Relaxed structures: SnSiO4

Films of SnSiO4 with (010) faces were cut to different thicknesses. Each has the bulk's composition, and bare surfaces. Indices refer to the conventional cell of the ordered crystal (Cmmm). On the tetragonal axes of the simpler crystal in which Si and Sn aren't told apart, (010) is of the type {110}. The in-plane lattice was held at the bulk's, and all atoms relaxed.

The (010) surface of SnSiO4 (Cmmm), 6.4 Å film, relaxed in PBE (CP2K):
12
Lattice="6.3167 0 0 0 3.008 0 0 0 18.4971" pbc="T T F"
O 3.158 1.504 6.322
Si 3.158 0 7.221
O 1.321 0 7.361
O 4.995 0 7.361
Sn 0 1.504 7.858
O 3.158 1.504 8.637
O 0 1.504 9.861
Sn 3.158 1.504 10.639
O 1.837 0 11.136
O 4.48 0 11.136
Si 0 0 11.276
O 0 1.504 12.176

The (010) surface of SnSiO4 (Cmmm), 9.7 Å film, relaxed in PBE (CP2K):
18
Lattice="6.3167 0 0 0 3.008 0 0 0 21.7155" pbc="T T F"
O 3.158 1.504 6.426
O 1.313 0 7.352
Si 3.158 0 7.368
O 5.004 0 7.352
Sn 0 1.504 7.702
O 3.158 1.504 8.739
O 0 1.504 9.72
Si 0 0 10.858
O 1.732 0 10.858
O 4.584 0 10.858
Sn 3.158 1.504 10.858
O 0 1.504 11.995
O 3.158 1.504 12.977
Sn 0 1.504 14.013
Si 3.158 0 14.347
O 1.313 0 14.364
O 5.004 0 14.364
O 3.158 1.504 15.289

The (010) surface of SnSiO4 (Cmmm), 12.9 Å film, relaxed in PBE (CP2K):
24
Lattice="6.3167 0 0 0 3.008 0 0 0 24.934" pbc="T T F"
O 3.158 1.504 6.33
O 1.313 0 7.32
Si 3.158 0 7.26
O 5.004 0 7.32
Sn 0 1.504 7.736
O 3.158 1.504 8.64
O 0 1.504 9.751
Sn 3.158 1.504 10.703
O 1.762 0 10.861
O 4.555 0 10.861
Si 0 0 10.963
O 0 1.504 12.045
O 3.158 1.504 12.889
Si 3.158 0 13.971
O 1.397 0 14.073
O 4.92 0 14.073
Sn 0 1.504 14.231
O 3.158 1.504 15.183
O 0 1.504 16.294
Sn 3.158 1.504 17.198
O 1.846 0 17.614
O 4.471 0 17.614
Si 0 0 17.674
O 0 1.504 18.604
